Computed properties of Sc3MgO (Pm-3m)

Sc3MgO was built from Sc3ZnO (Pm-3m) by replacing Zn by Mg.

The geometry is from r2SCAN (our DFT code, 500 eV cutoff) under symmetry constraints. Values from the hybrid HSE06 (our DFT code) follow a separate relaxation.

Computing times, on virtual CPUs of a shared AMD EPYC server
Method | k-points | One run
r2SCAN (our DFT code) | 9×9×9 | 21 s on 1 CPU
MS0 (VASP) | 9×9×9 | not given
r2SCAN+rVV10 (our DFT code) | 9×9×9 | 13 s on 1 CPU
HSE06 (our DFT code) | 7×7×7 | 32 s on 2 CPUs
One run is the wall time to compute the 5-atom cell from scratch, at fixed geometry with those k-points, plus any analysis of its bands, orbitals and charges, which differs between methods.

The plasma energy is the unscreened one, from the bands' slopes on the Fermi surface, which was sampled on a fine grid of its own, and not on the k-mesh. It is not the plasmon's energy, which is shifted by transitions between bands. Among metals that have been measured, Drude fits to optical data mostly come within 10% of such values for simple and noble metals. They are up to about 40% lower for transition metals and their compounds, and lower still for strongly correlated ones. The resistivity is only the part that phonons cause in a perfect, ordered crystal, by the Boltzmann equation with harmonic phonons and no thermal expansion. ABINIT's is scaled to our DFT code's PBEsol plasma energy. In tests, half of 74 compounds measured 1.1 to 2 times r2SCAN's value, or 1.2 to 2.1 times PBEsol's, in part from their defects. A quarter measured more, carbides often several times as much, and a few about a third less than was computed. Oxides are less sure: in IrO₂, both functionals give only about a quarter of a clean crystal's value. HSE06 tends to make a metal's bands too wide and its moments too large, so a GGA is often nearer to measurement.

Property | r2SCAN | HSE06
Formation energy (eV/atom) | −1.347 | −1.262
Volume per atom (Å³) | 17.97 | 17.93
Resistivity from phonons at 300 K (mean over directions), in μΩ cm | 28.0 | n/a
Drude plasma energy (mean over directions), in eV | 2.84 | n/a

It has no band gap in r2SCAN, and the states at the Fermi level are mainly Sc d. It has none in HSE06 either.

At 0 K, r2SCAN finds no imaginary vibration in a supercell of 135 atoms.

{"space_group": "Pm-3m (No. 221)", "abc_angstrom": [4.479, 4.479, 4.479], "angles": [90, 90, 90], "sites": [["O", "1b", 0.5, 0.5, 0.5], ["Sc", "3c", 0, 0.5, 0.5], ["Mg", "1a", 0, 0, 0]]}